Relaxed structures: ZnSiN2

In ZnSiN2, every Si atom was replaced by Ge or Sn. Each began in the structure of ZnSiN2, and the atoms and the lattice relaxed within its symmetry.

ZnSnN2 (Pna21), relaxed in PBE (GPAW):
{"group": "Pna2_1", "cell": {"a": 5.897, "b": 6.796, "c": 5.528}, "sites": [["N", "4a", 0.0805, 0.1243, 0.1201], ["N", "4a", 0.0821, 0.6256, 0.1161], ["Sn", "4a", 0.0873, 0.625, 0.4947], ["Zn", "4a", 0.083, 0.125, 0.4951]]}
